La4CSeS (Imma)

La4CSeS was built from Y4CS2 (Cmmm) by replacing 50% of the S by Se in an ordered pattern, then replacing Y by La.

We optimised the atoms and lattice with plane-wave PBEsol in VASP, keeping the symmetry. For comparison we relaxed it with the machine-learned potential PET-MAD-S 1.6 and r2SCAN (VASP).

Computing times, on virtual CPUs of a shared Intel Xeon server
Method | k-points | One run
PBEsol (VASP) | 5×5×5 | 5.3 min on 8 CPUs
r2SCAN (VASP) | 5×5×5 | 24 min on 16 CPUs
PET-MAD-S 1.6 | n/a | under 1 s on 1 CPU
One run is the wall time to compute the 14-atom cell from scratch, at fixed geometry with those k-points, plus any analysis of its bands, orbitals and charges, which differs between methods.

The formation energy's elemental references include diamond-cubic C and the S8 molecule. The density of states is a broadened average over interpolated bands, and can be 20% or more from the value at the Fermi level itself.

Property | PBEsol | PET-MAD-S 1.6 | r2SCAN
Formation energy (eV/atom) | −1.212 | −1.382 | n/a
Volume per atom (Å³) | 28.04 | 28.91 | 29.26
Bulk modulus (GPa) | n/a | 58 | n/a
Density of states within 0.4 eV of E_F (states/eV per atom) | 0.68 | n/a | 0.65

It has no band gap in PBEsol, and the states at the Fermi level are mainly La d.

At 0 K, PET-MAD-S 1.6 finds no imaginary vibration at the zone centre.

The crystal is orthorhombic (Imma). Its primitive cell in POSCAR format:
La4CSeS
1.0
0 0 -7.9221
-4.272 -5.8006 -3.961
-4.272 5.8006 -3.961
C Se S La
2 2 2 8
Direct
0.25 0.5 0.5
0.75 0.5 0.5
0.25 0.5 0
0.25 0 0.5
0.75 0.5 0
0.75 0 0.5
0.2954 0.7046 0.7046
0.7929 0.7071 0.7071
0.7071 0.2929 0.2929
0.2046 0.2954 0.2954
0.25 0.7311 0.2689
0.75 0.7311 0.2689
0.25 0.2689 0.7311
0.75 0.2689 0.7311